Crystal record: LuLaIr6B4 (P6/mmm)

The starting structure is that of LuIr3B2 (P6/mmm), with half of the Lu replaced by La in one ordered arrangement.

How was it computed?
PBE: plane-wave DFT (VASP), gave the structure
PET-OMat-S: machine-learned potential, relaxed for itself

Computing times, on virtual CPUs of a shared server
Method | k-points | One run
PBE (VASP) | 6×6×5 | 3.1 min on 2 CPUs
SCAN (VASP) | 6×6×5 | 4.8 min on 4 CPUs
PET-OMat-S | n/a | under 1 s on 1 CPU
One run is the wall time to compute the 12-atom cell from scratch, at fixed geometry with those k-points, plus any analysis of its bands, orbitals and charges, which differs between methods.

The density of states is a broadened average over interpolated bands, and can be 20% or more from the value at the Fermi level itself.

Where are the atoms?
data_LuLaIr6B4
_symmetry_space_group_name_H-M 'P6/mmm'
_symmetry_Int_Tables_number 191
_cell_length_a 5.472
_cell_length_b 5.472
_cell_length_c 6.375
_cell_angle_alpha 90
_cell_angle_beta 90
_cell_angle_gamma 120
loop_
_atom_site_label
_atom_site_fract_x
_atom_site_fract_y
_atom_site_fract_z
B1 0.3333 0.6667 0
B2 0.3333 0.6667 0.5
La1 0 0 0.5
Lu1 0 0 0
Ir1 0 0.5 0.2438

What does the calculation predict?
Method | Formation energy (eV/atom) | Volume per atom (Å³) | Bulk modulus (GPa) | Density of states within 0.4 eV of E_F (states/eV per atom)
PBE | −0.646 | 13.77 | n/a | 0.36
PET-OMat-S | −0.658 | 13.74 | 242 | n/a

It has no band gap in PBE, and the states at the Fermi level are mainly Ir d.

What is known of its stability?
At 0 K, PET-OMat-S finds no imaginary vibration at the zone centre.